Relaxed structures: Ba2YNbO6

Films of Ba2YNbO6 with (110) faces were cut to different thicknesses. Each has the bulk's composition, and bare surfaces. The in-plane lattice was held at the bulk's, and all atoms relaxed.

Ba2YNbO6 (Fm-3m), relaxed in r2SCAN (VASP):
{"group": "Fm-3m", "cell": {"a": 8.459}, "sites": [["Ba", "8c", 0.25, 0.25, 0.25], ["Nb", "4a", 0, 0, 0], ["O", "24e", 0, 0, 0.2359], ["Y", "4b", 0, 0, 0.5]]}

The (110) surface of Ba2YNbO6 (Fm-3m), 6.0 Å film, relaxed in r2SCAN (VASP):
20
Lattice="5.9814 0 0 0 8.4589 0 0 0 18.8447" pbc="T T F"
O 1.47 4.229 6.853
O 4.512 4.229 6.853
Y 2.991 0 7.909
Nb 2.991 4.229 7.866
O 2.991 2.191 8.039
O 2.991 6.268 8.039
Ba 0 2.35 8.063
Ba 0 6.109 8.063
O 1.381 0 9.203
O 4.6 0 9.203
O 1.609 4.229 9.642
O 4.372 4.229 9.642
Ba 2.991 1.879 10.782
O 0 2.038 10.805
O 0 6.421 10.805
Ba 2.991 6.58 10.782
Y 0 4.229 10.935
Nb 0 0 10.978
O 1.521 0 11.992
O 4.461 0 11.992

The (110) surface of Ba2YNbO6 (Fm-3m), 6.0 Å film, relaxed in PBE (VASP):
20
Lattice="6.0131 0 0 0 8.5038 0 0 0 18.8447" pbc="T T F"
O 1.478 4.252 6.84
O 4.535 4.252 6.84
Y 3.007 0 7.902
Nb 3.007 4.252 7.856
O 3.007 2.203 8.031
O 3.007 6.301 8.031
Ba 0 2.367 8.058
Ba 0 6.137 8.058
O 1.391 0 9.195
O 4.622 0 9.195
O 1.616 4.252 9.65
O 4.397 4.252 9.65
Ba 3.007 1.885 10.787
O 0 2.049 10.814
O 0 6.455 10.814
Ba 3.007 6.619 10.787
Y 0 4.252 10.942
Nb 0 0 10.989
O 1.529 0 12.005
O 4.484 0 12.005

The (110) surface of Ba2YNbO6 (Fm-3m), 9.0 Å film, relaxed in r2SCAN (VASP):
30
Lattice="5.9814 0 0 0 8.4589 0 0 0 21.8513" pbc="T T F"
O 1.469 4.229 6.665
O 4.512 4.229 6.665
Nb 2.991 4.229 7.694
O 2.991 2.157 7.899
Ba 0 2.444 7.921
Ba 0 6.015 7.921
O 2.991 6.302 7.899
Y 2.991 0 8.159
O 1.576 4.229 9.372
O 4.405 4.229 9.372
O 1.383 0 9.477
O 4.598 0 9.477
Nb 0 0 10.926
O 0 1.97 10.926
Ba 2.991 2.344 10.926
Y 0 4.229 10.926
Ba 2.991 6.115 10.926
O 0 6.489 10.926
O 1.383 0 12.374
O 4.598 0 12.374
O 1.576 4.229 12.479
O 4.405 4.229 12.479
Y 2.991 0 13.692
Ba 0 2.444 13.93
Ba 0 6.015 13.93
O 2.991 2.157 13.953
O 2.991 6.302 13.953
Nb 2.991 4.229 14.157
O 1.469 4.229 15.187
O 4.512 4.229 15.187

The (110) surface of Ba2YNbO6 (Fm-3m), 12.0 Å film, relaxed in r2SCAN (VASP):
40
Lattice="5.9814 0 0 0 8.4589 0 0 0 24.8578" pbc="T T F"
O 1.473 4.229 6.753
O 4.509 4.229 6.753
Nb 2.991 4.229 7.78
O 2.991 2.177 7.993
Ba 0 2.427 8.018
Ba 0 6.031 8.018
O 2.991 6.282 7.993
Y 2.991 0 8.059
O 1.363 0 9.345
O 4.618 0 9.345
O 1.583 4.229 9.496
O 4.398 4.229 9.496
Ba 2.991 2.217 10.849
Ba 2.991 6.242 10.849
Nb 0 0 10.894
O 0 1.986 10.885
O 0 6.473 10.885
Y 0 4.229 11.021
O 1.436 0 12.201
O 4.545 0 12.201
O 1.554 4.229 12.657
O 4.427 4.229 12.657
Y 2.991 0 13.837
Ba 0 2.012 14.009
O 2.991 2.244 13.972
Nb 2.991 4.229 13.964
O 2.991 6.215 13.972
Ba 0 6.447 14.009
O 1.407 0 15.362
O 4.574 0 15.362
O 1.628 4.229 15.512
O 4.354 4.229 15.512
Ba 2.991 1.802 16.84
Y 0 4.229 16.798
Ba 2.991 6.657 16.84
O 0 2.053 16.865
O 0 6.406 16.865
Nb 0 0 17.078
O 1.518 0 18.105
O 4.463 0 18.105
